Computed properties of KAgZnO2 (C2/m)

KAgZnO2 was modelled from KLiZnO2 (C2/m) by replacing Li by Ag.

Method
The geometry is from r2SCAN (VASP, 520 eV cutoff) under symmetry constraints. Single-point runs followed with GAM (VASP). Values from PBEsol (VASP) follow a separate relaxation.

Computing times, on virtual CPUs of a shared Intel Xeon server
Method | k-points | One run
r2SCAN (VASP) | 10×10×10 | 9.6 min on 16 CPUs
PBEsol (VASP) | 10×10×10 | 2.8 min on 16 CPUs
GAM (VASP) | 10×10×10 | 5.2 min on 6 CPUs
One run is the wall time to compute the 10-atom cell from scratch, at fixed geometry with those k-points, plus any analysis of its bands, orbitals and charges, which differs between methods.

An atom moved by 0.8 Å as the cell relaxed, so its bonds may not be those that it was built with. The cell's proportions changed by 24% as it relaxed. A machine-learned potential finds that this structure, once disturbed, distorts and gains at least 13 meV per atom. GAM is a nonseparable gradient functional of the Minnesota family, made for molecules, including those with transition metals. GAM typically makes a semiconductor's gap 0.7 eV too narrow.

Structure
The crystal is monoclinic (C2/m). Its primitive cell in POSCAR format:
KAgZnO2
1.0
0 -3.2573 0
2.6799 1.6287 5.2851
-6.1606 1.6287 5.6413
Ag O K Zn
2 4 2 2
Direct
0.6169 0.7766 0.4572
0.3831 0.2234 0.5428
0.7942 0.2444 0.3439
0.2058 0.7556 0.6561
0.5399 0.2567 0.8231
0.4601 0.7433 0.1769
0.8621 0.8556 0.8686
0.1379 0.1444 0.1314
0.9174 0.5718 0.2631
0.0826 0.4282 0.7369

Properties
Property | r2SCAN | PBEsol | GAM
Band gap (eV) | 0.31 | 0.07 | 0.16
Formation energy (eV/atom) | −1.055 | −0.930 | n/a
Volume per atom (Å³) | 15.53 | 15.96 | n/a
Harmonic-mean electron mass (m_e) | 0.323 | n/a | n/a

In r2SCAN the gap is direct; the valence edge is mainly O p and Ag d. The machine-learned potential MACE-MPA-0 has no result, as it relaxes the crystal to another structure.